Relaxed structures: Y5Te

Films of Y5Te with (110) faces were cut to different thicknesses. Each has the bulk's composition, and bare surfaces. The in-plane lattice was held at the bulk's, and all atoms relaxed.

Y5Te (P4/mmm), relaxed in PBEsol:
{"group": "P4/mmm", "cell": {"a": 3.78, "c": 12.341}, "sites": [["Te", "1d", 0.5, 0.5, 0.5], ["Y", "1a", 0, 0, 0], ["Y", "2g", 0, 0, 0.3603], ["Y", "2h", 0.5, 0.5, 0.1852]]}

Y5Te (P4/mmm), relaxed in r2SCAN+D3(BJ):
{"group": "P4/mmm", "cell": {"a": 3.885, "c": 12.043}, "sites": [["Te", "1d", 0.5, 0.5, 0.5], ["Y", "1a", 0, 0, 0], ["Y", "2g", 0, 0, 0.3573], ["Y", "2h", 0.5, 0.5, 0.1836]]}

The (110) surface of Y5Te (P4/mmm), 5.4 Å film, relaxed in r2SCAN:
12
Lattice="12.2714 0 0 0 5.5036 0 0 0 15.6823" pbc="T T F"
Y 0 2.752 5.798
Te 6.136 0 6.339
Y 4.266 2.752 6.669
Y 8.005 2.752 6.669
Y 1.826 0 6.856
Y 10.445 0 6.856
Y 1.826 2.752 8.826
Y 10.445 2.752 8.826
Y 4.266 0 9.013
Y 8.005 0 9.013
Te 6.136 2.752 9.343
Y 0 0 9.884

The (110) surface of Y5Te (P4/mmm), 5.4 Å film, relaxed in PBEsol:
12
Lattice="12.3419 0 0 0 5.345 0 0 0 15.6823" pbc="T T F"
Y 0 2.672 5.874
Te 6.171 0 6.365
Y 4.312 2.672 6.684
Y 8.03 2.672 6.684
Y 1.846 0 6.868
Y 10.496 0 6.868
Y 1.846 2.672 8.814
Y 10.496 2.672 8.814
Y 4.312 0 8.998
Y 8.03 0 8.998
Te 6.171 2.672 9.317
Y 0 0 9.808

The (110) surface of Y5Te (P4/mmm), 5.4 Å film, relaxed in r2SCAN+D3(BJ):
12
Lattice="12.0256 0 0 0 5.4966 0 0 0 15.6823" pbc="T T F"
Y 0 2.748 5.786
Te 6.013 0 6.331
Y 4.189 2.748 6.655
Y 7.837 2.748 6.655
Y 1.799 0 6.851
Y 10.227 0 6.851
Y 1.799 2.748 8.831
Y 10.227 2.748 8.831
Y 4.189 0 9.028
Y 7.837 0 9.028
Te 6.013 2.748 9.351
Y 0 0 9.897

The (110) surface of Y5Te (P4/mmm), 8.0 Å film, relaxed in r2SCAN:
18
Lattice="12.2714 0 0 0 5.5036 0 0 0 18.3645" pbc="T T F"
Te 6.136 0 6.23
Y 0 2.752 6.624
Y 4.417 2.752 6.554
Y 7.854 2.752 6.554
Y 2.182 0 6.829
Y 10.089 0 6.829
Y 0 0 9.182
Y 4.471 0 9.182
Y 7.801 0 9.182
Y 2.348 2.752 9.182
Te 6.136 2.752 9.182
Y 9.924 2.752 9.182
Y 2.182 0 11.536
Y 10.089 0 11.536
Y 0 2.752 11.741
Y 4.417 2.752 11.811
Y 7.854 2.752 11.811
Te 6.136 0 12.135

The (110) surface of Y5Te (P4/mmm), 8.0 Å film, relaxed in PBEsol:
18
Lattice="12.3419 0 0 0 5.345 0 0 0 18.3645" pbc="T T F"
Te 6.171 0 6.276
Y 4.472 2.672 6.6
Y 7.87 2.672 6.6
Y 0 2.672 6.714
Y 2.219 0 6.898
Y 10.123 0 6.898
Y 0 0 9.182
Y 4.533 0 9.182
Y 7.809 0 9.182
Y 2.375 2.672 9.182
Te 6.171 2.672 9.182
Y 9.967 2.672 9.182
Y 2.219 0 11.467
Y 10.123 0 11.467
Y 0 2.672 11.651
Y 4.472 2.672 11.765
Y 7.87 2.672 11.765
Te 6.171 0 12.089

The (110) surface of Y5Te (P4/mmm), 8.0 Å film, relaxed in r2SCAN+D3(BJ):
18
Lattice="12.0256 0 0 0 5.4966 0 0 0 18.3645" pbc="T T F"
Te 6.013 0 6.24
Y 4.31 2.748 6.536
Y 7.716 2.748 6.536
Y 0 2.748 6.575
Y 2.125 0 6.792
Y 9.9 0 6.792
Y 0 0 9.182
Y 4.362 0 9.182
Y 7.663 0 9.182
Y 2.278 2.748 9.182
Te 6.013 2.748 9.182
Y 9.747 2.748 9.182
Y 2.125 0 11.572
Y 9.9 0 11.572
Y 0 2.748 11.79
Y 4.31 2.748 11.829
Y 7.716 2.748 11.829
Te 6.013 0 12.125

The (110) surface of Y5Te (P4/mmm), 10.7 Å film, relaxed in r2SCAN:
24
Lattice="12.2714 0 0 0 5.5036 0 0 0 21.0468" pbc="T T F"
Te 6.136 0 6.146
Y 4.412 2.752 6.49
Y 7.86 2.752 6.49
Y 2.156 0 6.73
Y 10.115 0 6.73
Y 0 2.752 6.778
Y 4.454 0 9.063
Y 7.817 0 9.063
Y 2.379 2.752 9.105
Y 9.892 2.752 9.105
Te 6.136 2.752 9.155
Y 0 0 9.254
Y 0 2.752 11.792
Y 2.379 0 11.941
Te 6.136 0 11.892
Y 9.892 0 11.941
Y 4.454 2.752 11.984
Y 7.817 2.752 11.984
Y 0 0 14.269
Y 2.156 2.752 14.317
Y 10.115 2.752 14.317
Y 4.412 0 14.556
Y 7.86 0 14.556
Te 6.136 2.752 14.901

The (110) surface of Y5Te (P4/mmm), 10.7 Å film, relaxed in PBEsol:
24
Lattice="12.3419 0 0 0 5.345 0 0 0 21.0468" pbc="T T F"
Te 6.171 0 6.238
Y 4.465 2.672 6.572
Y 7.877 2.672 6.572
Y 2.197 0 6.865
Y 10.145 0 6.865
Y 0 2.672 6.899
Y 4.517 0 9.108
Y 7.825 0 9.108
Y 2.395 2.672 9.169
Te 6.171 2.672 9.184
Y 9.947 2.672 9.169
Y 0 0 9.29
Y 0 2.672 11.757
Y 2.395 0 11.878
Te 6.171 0 11.863
Y 9.947 0 11.878
Y 4.517 2.672 11.939
Y 7.825 2.672 11.939
Y 0 0 14.148
Y 2.197 2.672 14.182
Y 10.145 2.672 14.182
Y 4.465 0 14.475
Y 7.877 0 14.475
Te 6.171 2.672 14.809

The (110) surface of Y5Te (P4/mmm), 10.7 Å film, relaxed in r2SCAN+D3(BJ):
24
Lattice="12.0256 0 0 0 5.4966 0 0 0 21.0468" pbc="T T F"
Te 6.013 0 6.157
Y 4.302 2.748 6.477
Y 7.723 2.748 6.477
Y 2.089 0 6.715
Y 9.937 0 6.715
Y 0 2.748 6.7
Y 4.345 0 9.067
Y 7.68 0 9.067
Y 2.314 2.748 9.104
Y 9.712 2.748 9.104
Te 6.013 2.748 9.153
Y 0 0 9.264
Y 0 2.748 11.783
Y 2.314 0 11.943
Te 6.013 0 11.894
Y 9.712 0 11.943
Y 4.345 2.748 11.98
Y 7.68 2.748 11.98
Y 0 0 14.347
Y 2.089 2.748 14.331
Y 9.937 2.748 14.331
Y 4.302 0 14.57
Y 7.723 0 14.57
Te 6.013 2.748 14.89

The (110) surface of Y5Te (P4/mmm), 13.4 Å film, relaxed in r2SCAN:
30
Lattice="12.2714 0 0 0 5.5036 0 0 0 23.7291" pbc="T T F"
Te 6.136 0 6.113
Y 4.387 2.752 6.456
Y 7.884 2.752 6.456
Y 0 2.752 6.633
Y 2.094 0 6.767
Y 10.178 0 6.767
Y 4.444 0 9.034
Y 7.828 0 9.034
Y 2.349 2.752 9.087
Te 6.136 2.752 9.085
Y 9.922 2.752 9.087
Y 0 0 9.349
Y 2.39 0 11.865
Te 6.136 0 11.865
Y 9.881 0 11.865
Y 0 2.752 11.865
Y 4.429 2.752 11.865
Y 7.842 2.752 11.865
Y 0 0 14.38
Y 2.349 2.752 14.642
Te 6.136 2.752 14.644
Y 9.922 2.752 14.642
Y 4.444 0 14.695
Y 7.828 0 14.695
Y 2.094 0 16.962
Y 10.178 0 16.962
Y 0 2.752 17.096
Y 4.387 2.752 17.273
Y 7.884 2.752 17.273
Te 6.136 0 17.616

The (110) surface of Y5Te (P4/mmm), 13.4 Å film, relaxed in PBEsol:
30
Lattice="12.3419 0 0 0 5.345 0 0 0 23.7291" pbc="T T F"
Te 6.171 0 6.243
Y 4.44 2.672 6.576
Y 7.902 2.672 6.576
Y 0 2.672 6.832
Y 2.147 0 6.925
Y 10.195 0 6.925
Y 4.505 0 9.112
Y 7.837 0 9.112
Y 2.366 2.672 9.19
Te 6.171 2.672 9.158
Y 9.976 2.672 9.19
Y 0 0 9.398
Y 2.388 0 11.865
Te 6.171 0 11.865
Y 9.954 0 11.865
Y 0 2.672 11.865
Y 4.486 2.672 11.865
Y 7.856 2.672 11.865
Y 0 0 14.331
Y 2.366 2.672 14.539
Y 9.976 2.672 14.539
Y 4.505 0 14.617
Y 7.837 0 14.617
Te 6.171 2.672 14.571
Y 2.147 0 16.804
Y 10.195 0 16.804
Y 0 2.672 16.897
Y 4.44 2.672 17.153
Y 7.902 2.672 17.153
Te 6.171 0 17.486
